Relaxed structures: Ni3Fe

The crystal structure of Ni3Fe was changed from Pmmn to I4/mmm, R-3m or Fm-3m. The composition was held, and the atoms and the lattice relaxed within each structure's symmetry.

Ni3Fe (R-3m), spin-polarized, relaxed in PBE:
{"group": "R-3m", "cell": {"a": 2.501, "c": 24.591}, "sites": [["Fe", "3a", 0, 0, 0], ["Ni", "3b", 0, 0, 0.5], ["Ni", "6c", 0, 0, 0.2501]]}
